Relaxed structures: AgBaLaTeO6

In AgBaLaTeO6, every Ba atom was replaced by Ca, Sr or Pb. Each began in the structure of AgBaLaTeO6, and the atoms and the lattice relaxed within its symmetry.

AgBaLaTeO6 (F-43m), unstable to distortion according to a learned potential, relaxed in PBEsol (VASP):
{"group": "F-43m", "cell": {"a": 8.311}, "sites": [["Ag", "4a", 0, 0, 0], ["Ba", "4c", 0.25, 0.25, 0.25], ["La", "4d", 0.25, 0.25, 0.75], ["O", "24f", 0, 0, 0.2674], ["Te", "4b", 0, 0, 0.5]]}

AgCaLaTeO6 (F-43m), unstable to distortion according to a learned potential, relaxed in PBE (our DFT code):
{"group": "F-43m", "cell": {"a": 8.324}, "sites": [["Ag", "4a", 0, 0, 0], ["Ca", "4c", 0.25, 0.25, 0.25], ["La", "4d", 0.25, 0.25, 0.75], ["O", "24f", 0, 0, 0.2674], ["Te", "4b", 0, 0, 0.5]]}

AgCaLaTeO6 (F-43m), unstable to distortion according to a learned potential, relaxed in PBEsol (VASP):
{"group": "F-43m", "cell": {"a": 8.211}, "sites": [["Ag", "4a", 0, 0, 0], ["Ca", "4c", 0.25, 0.25, 0.25], ["La", "4d", 0.25, 0.25, 0.75], ["O", "24f", 0, 0, 0.2657], ["Te", "4b", 0, 0, 0.5]]}

AgSrLaTeO6 (F-43m), unstable to distortion according to a learned potential, relaxed in PBEsol (VASP):
{"group": "F-43m", "cell": {"a": 8.25}, "sites": [["Ag", "4a", 0, 0, 0], ["La", "4d", 0.25, 0.25, 0.75], ["O", "24f", 0, 0, 0.2663], ["Sr", "4c", 0.25, 0.25, 0.25], ["Te", "4b", 0, 0, 0.5]]}

AgPbLaTeO6 (F-43m), unstable to distortion according to a learned potential, relaxed in PBE (our DFT code):
{"group": "F-43m", "cell": {"a": 8.384}, "sites": [["Ag", "4a", 0, 0, 0], ["La", "4d", 0.25, 0.25, 0.75], ["O", "24f", 0, 0, 0.2683], ["Pb", "4c", 0.25, 0.25, 0.25], ["Te", "4b", 0, 0, 0.5]]}

AgPbLaTeO6 (F-43m), unstable to distortion according to a learned potential, relaxed in PBEsol (VASP):
{"group": "F-43m", "cell": {"a": 8.259}, "sites": [["Ag", "4a", 0, 0, 0], ["La", "4d", 0.25, 0.25, 0.75], ["O", "24f", 0, 0, 0.2664], ["Pb", "4c", 0.25, 0.25, 0.25], ["Te", "4b", 0, 0, 0.5]]}

AgSrLaTeO6 (F-43m), held on the lattice of AgBaLaTeO6, relaxed in r2SCAN (our DFT code):
{"group": "F-43m", "cell": {"a": 8.361}, "sites": [["Ag", "4a", 0, 0, 0], ["La", "4d", 0.25, 0.25, 0.75], ["O", "24f", 0, 0, 0.2705], ["Sr", "4c", 0.25, 0.25, 0.25], ["Te", "4b", 0, 0, 0.5]]}

AgSrLaTeO6 (F-43m), held on the lattice of AgBaLaTeO6, relaxed in PBE (our DFT code):
{"group": "F-43m", "cell": {"a": 8.44}, "sites": [["Ag", "4a", 0, 0, 0], ["La", "4d", 0.25, 0.25, 0.75], ["O", "24f", 0, 0, 0.2692], ["Sr", "4c", 0.25, 0.25, 0.25], ["Te", "4b", 0, 0, 0.5]]}

AgSrLaTeO6 (F-43m), held on the lattice of AgBaLaTeO6, relaxed in PBEsol (VASP):
{"group": "F-43m", "cell": {"a": 8.312}, "sites": [["Ag", "4a", 0, 0, 0], ["La", "4d", 0.25, 0.25, 0.75], ["O", "24f", 0, 0, 0.2671], ["Sr", "4c", 0.25, 0.25, 0.25], ["Te", "4b", 0, 0, 0.5]]}
